Relaxed structures: InAlTe2

The crystal structure of InAlTe2 was changed from I4/mcm to C2/c or Pnma. The composition was held, and the atoms and the lattice relaxed within each structure's symmetry.

InAlTe2 (I4/mcm), started as I4/mcm, relaxed in LDA (Quantum ESPRESSO):
{"group": "I4/mcm", "cell": {"a": 8.212, "c": 6.611}, "sites": [["Al", "4b", 0, 0.5, 0.25], ["In", "4a", 0, 0, 0.25], ["Te", "8h", 0.1762, 0.3238, 0]]}

InAlTe2 (Pnma), relaxed in LDA (Quantum ESPRESSO):
{"group": "Pnma", "cell": {"a": 8.025, "b": 4.329, "c": 13.371}, "sites": [["Al", "4c", 0.0455, 0.75, 0.5992], ["In", "4c", 0.2296, 0.25, 0.832], ["Te", "4c", 0.036, 0.25, 0.2154], ["Te", "4c", 0.2098, 0.25, 0.5313]]}
